Relaxed structures: Mg2Ge

Biaxial strain was applied to Mg2Ge in the (001) plane. Positive strain is tensile. The atoms and the rest of the lattice relaxed, so that the only stress is the imposed one.

Mg2Ge (Pnma), -1.6% biaxial strain in the (001) plane, relaxed in r2SCAN (VASP):
{"group": "Pnma", "cell": {"a": 6.932, "b": 4.138, "c": 8.088}, "sites": [["Ge", "4c", 0.2483, 0.75, 0.6255], ["Mg", "4c", 0.0315, 0.25, 0.833], ["Mg", "4c", 0.1405, 0.25, 0.4381]]}

Mg2Ge (Pnma), -1.6% biaxial strain in the (001) plane, relaxed in PBEsol (Quantum ESPRESSO):
{"group": "Pnma", "cell": {"a": 6.937, "b": 4.128, "c": 8.148}, "sites": [["Ge", "4c", 0.2484, 0.75, 0.6283], ["Mg", "4c", 0.0329, 0.25, 0.833], ["Mg", "4c", 0.1406, 0.25, 0.439]]}

Mg2Ge (Pnma), -1.6% biaxial strain in the (001) plane, relaxed in LDA (SIESTA):
{"group": "Pnma", "cell": {"a": 6.891, "b": 4.105, "c": 8.082}, "sites": [["Ge", "4c", 0.2487, 0.75, 0.6277], ["Mg", "4c", 0.0328, 0.25, 0.8333], ["Mg", "4c", 0.1405, 0.25, 0.4387]]}

Mg2Ge (Pnma), -0.8% biaxial strain in the (001) plane, relaxed in r2SCAN (VASP):
{"group": "Pnma", "cell": {"a": 6.989, "b": 4.172, "c": 8.059}, "sites": [["Ge", "4c", 0.2478, 0.75, 0.625], ["Mg", "4c", 0.0317, 0.25, 0.8337], ["Mg", "4c", 0.14, 0.25, 0.4383]]}

Mg2Ge (Pnma), -0.8% biaxial strain in the (001) plane, relaxed in PBEsol (Quantum ESPRESSO):
{"group": "Pnma", "cell": {"a": 6.993, "b": 4.162, "c": 8.108}, "sites": [["Ge", "4c", 0.2479, 0.75, 0.6278], ["Mg", "4c", 0.0328, 0.25, 0.8336], ["Mg", "4c", 0.1401, 0.25, 0.4393]]}

Mg2Ge (Pnma), -0.8% biaxial strain in the (001) plane, relaxed in LDA (SIESTA):
{"group": "Pnma", "cell": {"a": 6.947, "b": 4.138, "c": 8.044}, "sites": [["Ge", "4c", 0.2481, 0.75, 0.6273], ["Mg", "4c", 0.0327, 0.25, 0.8339], ["Mg", "4c", 0.1399, 0.25, 0.4391]]}

Mg2Ge (Pnma), +0.8% biaxial strain in the (001) plane, relaxed in r2SCAN (VASP):
{"group": "Pnma", "cell": {"a": 7.101, "b": 4.239, "c": 8.005}, "sites": [["Ge", "4c", 0.2471, 0.75, 0.6237], ["Mg", "4c", 0.032, 0.25, 0.8346], ["Mg", "4c", 0.1391, 0.25, 0.4383]]}

Mg2Ge (Pnma), +0.8% biaxial strain in the (001) plane, relaxed in PBEsol (Quantum ESPRESSO):
{"group": "Pnma", "cell": {"a": 7.106, "b": 4.229, "c": 8.038}, "sites": [["Ge", "4c", 0.2468, 0.75, 0.6264], ["Mg", "4c", 0.0327, 0.25, 0.8346], ["Mg", "4c", 0.1393, 0.25, 0.4397]]}

Mg2Ge (Pnma), +0.8% biaxial strain in the (001) plane, relaxed in LDA (SIESTA):
{"group": "Pnma", "cell": {"a": 7.059, "b": 4.205, "c": 7.975}, "sites": [["Ge", "4c", 0.2469, 0.75, 0.626], ["Mg", "4c", 0.0324, 0.25, 0.8349], ["Mg", "4c", 0.1389, 0.25, 0.4394]]}

Mg2Ge (Pnma), +1.6% biaxial strain in the (001) plane, relaxed in r2SCAN (VASP):
{"group": "Pnma", "cell": {"a": 7.158, "b": 4.273, "c": 7.977}, "sites": [["Ge", "4c", 0.2464, 0.75, 0.623], ["Mg", "4c", 0.0323, 0.25, 0.8349], ["Mg", "4c", 0.1387, 0.25, 0.4383]]}

Mg2Ge (Pnma), +1.6% biaxial strain in the (001) plane, relaxed in PBEsol (Quantum ESPRESSO):
{"group": "Pnma", "cell": {"a": 7.162, "b": 4.263, "c": 8.007}, "sites": [["Ge", "4c", 0.2462, 0.75, 0.6257], ["Mg", "4c", 0.0327, 0.25, 0.8351], ["Mg", "4c", 0.139, 0.25, 0.4397]]}

Mg2Ge (Pnma), +1.6% biaxial strain in the (001) plane, relaxed in LDA (SIESTA):
{"group": "Pnma", "cell": {"a": 7.115, "b": 4.238, "c": 7.943}, "sites": [["Ge", "4c", 0.2462, 0.75, 0.6253], ["Mg", "4c", 0.0323, 0.25, 0.8354], ["Mg", "4c", 0.1385, 0.25, 0.4395]]}

Mg2Ge (Pnma), +1.6% biaxial strain in the (001) plane, other dimensions held, relaxed in r2SCAN (VASP):
{"group": "Pnma", "cell": {"a": 7.158, "b": 4.273, "c": 8.033}, "sites": [["Ge", "4c", 0.2466, 0.75, 0.6233], ["Mg", "4c", 0.0319, 0.25, 0.8355], ["Mg", "4c", 0.1387, 0.25, 0.4381]]}

Mg2Ge (Pnma), +1.6% biaxial strain in the (001) plane, other dimensions held, relaxed in PBEsol (Quantum ESPRESSO):
{"group": "Pnma", "cell": {"a": 7.162, "b": 4.263, "c": 8.071}, "sites": [["Ge", "4c", 0.2465, 0.75, 0.6259], ["Mg", "4c", 0.0324, 0.25, 0.8355], ["Mg", "4c", 0.139, 0.25, 0.4394]]}

Mg2Ge (Pnma), +1.6% biaxial strain in the (001) plane, other dimensions held, relaxed in LDA (SIESTA):
{"group": "Pnma", "cell": {"a": 7.115, "b": 4.238, "c": 8.009}, "sites": [["Ge", "4c", 0.2465, 0.75, 0.6257], ["Mg", "4c", 0.0322, 0.25, 0.8358], ["Mg", "4c", 0.1386, 0.25, 0.4393]]}
